Crystal record: Cu2PbSiO4 (Pmmm)

This crystal was modelled from Li2PbSiO4 (Pmmm; itself made from LiGaO2 by substitution) by replacing Li by Cu.

Structure relaxed by PBE+D3(BJ) in a DFT program.

Computing times, on virtual CPUs of a shared Intel Xeon (Granite Rapids) server
Method | k-points | One run
PBE+D3(BJ) | 13×9×5 | 68 s on 1 CPU
r2SCAN | 13×9×5 | 2.7 min on 1 CPU
One run is the wall time to compute the 8-atom cell from scratch, at fixed geometry with those k-points, plus any analysis of its bands, orbitals and charges, which differs between methods.

A machine-learned potential finds that this structure, once disturbed, distorts and gains at least 378 meV per atom. The density of states is a broadened average over interpolated bands, and can be 20% or more from the value at the Fermi level itself.

{"space_group": "Pmmm (No. 47)", "abc_angstrom": [2.734, 4.594, 7.126], "angles": [90, 90, 90], "sites": [["Cu", "2s", 0.5, 0, 0.2508], ["O", "1a", 0, 0, 0], ["O", "2t", 0.5, 0.5, 0.1591], ["O", "1c", 0, 0, 0.5], ["Si", "1e", 0, 0.5, 0], ["Pb", "1g", 0, 0.5, 0.5]]}

Formation energy (eV/atom): PBE+D3(BJ) gives −0.858
Volume per atom (Å³): PBE+D3(BJ) gives 11.19
Density of states at E_F (states/eV per atom): PBE+D3(BJ) gives 0.21

It has no band gap in PBE+D3(BJ), and the states at the Fermi level are mainly Cu d and O p.

At 0 K, PBE+D3(BJ) finds it unstable against strain.